Relaxed structures: Ti3Co

One point defect at a time was put into Ti3Co: Ti vacancy (14-fold site); O interstitial. The perfect cell has 24 atoms. Its lattice was held, and the atoms relaxed.

Ti3Co (Cmcm), relaxed in r2SCAN:
{"group": "Cmcm", "cell": {"a": 2.889, "b": 10.008, "c": 8.469}, "sites": [["Co", "4c", 0, 0.2271, 0.75], ["Ti", "4c", 0, 0.0757, 0.25], ["Ti", "8f", 0, 0.3695, 0.0532]]}

Ti3Co (Cmcm), relaxed in PBEsol:
{"group": "Cmcm", "cell": {"a": 2.878, "b": 9.893, "c": 8.348}, "sites": [["Co", "4c", 0, 0.2273, 0.75], ["Ti", "4c", 0, 0.0736, 0.25], ["Ti", "8f", 0, 0.3687, 0.0504]]}

Ti3Co (Cmcm), relaxed in r2SCAN+rVV10:
{"group": "Cmcm", "cell": {"a": 2.881, "b": 9.982, "c": 8.44}, "sites": [["Co", "4c", 0, 0.2274, 0.75], ["Ti", "4c", 0, 0.075, 0.25], ["Ti", "8f", 0, 0.3695, 0.0528]]}

A neutral Ti vacancy (14-fold site) in Ti3Co (Cmcm), 24-atom cell, relaxed in r2SCAN:
23
Lattice="4.3328 5.0042 0 -4.3328 5.0042 0 0 0 8.469" pbc="T T T"
Ti -0.02 3.719 0.466
Ti 2.908 3.719 0.466
Co 1.444 2.666 2.038
Co -1.497 2.72 2.057
Co 0.053 7.724 2.057
Ti -0.071 0.782 2.174
Ti 1.444 5.696 2.157
Ti -1.373 5.787 2.174
Ti -2.889 3.688 3.786
Ti -0.004 3.651 3.77
Ti 2.893 3.651 3.77
Ti -2.889 6.286 4.68
Ti 0.004 6.303 4.684
Ti 2.885 6.303 4.684
Ti -1.4 4.284 6.328
Co 1.444 7.316 6.329
Ti -0.044 9.288 6.328
Co -0.015 2.271 6.42
Ti 1.444 4.252 6.383
Co -1.43 7.276 6.42
Ti -2.889 6.299 7.994
Ti 0.029 6.365 8.018
Ti 2.86 6.365 8.018

A neutral Ti vacancy (14-fold site) in Ti3Co (Cmcm), 24-atom cell, relaxed in PBEsol:
23
Lattice="4.3166 4.9467 0 -4.3166 4.9467 0 0 0 8.348" pbc="T T T"
Ti -0.019 3.664 0.436
Ti 2.897 3.664 0.436
Co 1.439 2.631 2.005
Co -1.537 2.723 1.985
Co 0.098 7.67 1.985
Ti 1.439 5.596 2.14
Ti -0.079 0.777 2.162
Ti -1.36 5.723 2.162
Ti 0 3.598 3.727
Ti 2.878 3.598 3.727
Ti -2.878 3.655 3.745
Ti -2.878 6.241 4.606
Ti 0.005 6.262 4.598
Ti 2.873 6.262 4.598
Ti -1.384 4.239 6.203
Co 1.439 7.243 6.249
Ti -0.055 9.186 6.203
Ti 1.439 4.228 6.259
Co -0.003 2.229 6.364
Co -1.436 7.176 6.364
Ti -2.878 6.119 7.922
Ti 0.039 6.296 7.941
Ti 2.839 6.296 7.941

A neutral Ti vacancy (14-fold site) in Ti3Co (Cmcm), 24-atom cell, relaxed in r2SCAN+rVV10:
23
Lattice="4.3215 4.991 0 -4.3215 4.991 0 0 0 8.4398" pbc="T T T"
Ti -0.024 3.71 0.46
Ti 2.905 3.71 0.46
Co -1.501 2.718 2.039
Co 1.441 2.656 2.026
Co 0.06 7.709 2.039
Ti -0.071 0.775 2.168
Ti 1.441 5.672 2.154
Ti -1.369 5.766 2.168
Ti -0.003 3.64 3.759
Ti 2.884 3.64 3.759
Ti -2.881 3.681 3.773
Ti -2.881 6.274 4.663
Ti 0.003 6.292 4.665
Ti 2.878 6.292 4.665
Ti -1.396 4.276 6.302
Co 1.441 7.302 6.311
Ti -0.045 9.267 6.302
Co -0.011 2.266 6.407
Ti 1.441 4.249 6.35
Co -1.43 7.257 6.407
Ti -2.881 6.253 7.977
Ti 0.031 6.349 7.999
Ti 2.85 6.349 7.999

A neutral O interstitial in Ti3Co (Cmcm), 24-atom cell, relaxed in r2SCAN:
{"group": "Amm2", "cell": {"a": 8.469, "b": 8.666, "c": 10.008}, "sites": [["Co", "2a", 0, 0, 0.7127], ["Co", "2b", 0.5, 0, 0.2293], ["Co", "4d", 0, 0.1641, 0.2838], ["Co", "4e", 0.5, 0.1706, 0.732], ["O", "2a", 0, 0, 0.9005], ["Ti", "2a", 0, 0, 0.0931], ["Ti", "2b", 0.5, 0, 0.9249], ["Ti", "4c", 0.2019, 0, 0.3673], ["Ti", "4c", 0.3097, 0, 0.6358], ["Ti", "4d", 0, 0.1836, 0.5679], ["Ti", "4e", 0.5, 0.1648, 0.4274], ["Ti", "8f", 0.1889, 0.1602, 0.8743], ["Ti", "8f", 0.3031, 0.1644, 0.1335]]}

A neutral O interstitial in Ti3Co (Cmcm), 24-atom cell, relaxed in PBEsol:
{"group": "Amm2", "cell": {"a": 8.348, "b": 8.633, "c": 9.893}, "sites": [["Co", "2a", 0, 0, 0.7123], ["Co", "2b", 0.5, 0, 0.2301], ["Co", "4d", 0, 0.1652, 0.2826], ["Co", "4e", 0.5, 0.1703, 0.7327], ["O", "2a", 0, 0, 0.9005], ["Ti", "2a", 0, 0, 0.0935], ["Ti", "2b", 0.5, 0, 0.9276], ["Ti", "4c", 0.2039, 0, 0.3676], ["Ti", "4c", 0.3074, 0, 0.6358], ["Ti", "4d", 0, 0.1831, 0.5643], ["Ti", "4e", 0.5, 0.1655, 0.4297], ["Ti", "8f", 0.1918, 0.1597, 0.8731], ["Ti", "8f", 0.3015, 0.1648, 0.1347]]}

A neutral O interstitial in Ti3Co (Cmcm), 24-atom cell, relaxed in r2SCAN+rVV10:
{"group": "Amm2", "cell": {"a": 8.44, "b": 8.643, "c": 9.982}, "sites": [["Co", "2a", 0, 0, 0.7126], ["Co", "2b", 0.5, 0, 0.2295], ["Co", "4d", 0, 0.1644, 0.2833], ["Co", "4e", 0.5, 0.1705, 0.7323], ["O", "2a", 0, 0, 0.9002], ["Ti", "2a", 0, 0, 0.093], ["Ti", "2b", 0.5, 0, 0.9257], ["Ti", "4c", 0.2021, 0, 0.3676], ["Ti", "4c", 0.3092, 0, 0.6356], ["Ti", "4d", 0, 0.1835, 0.5671], ["Ti", "4e", 0.5, 0.1649, 0.4282], ["Ti", "8f", 0.1895, 0.1602, 0.8741], ["Ti", "8f", 0.3029, 0.1645, 0.1336]]}
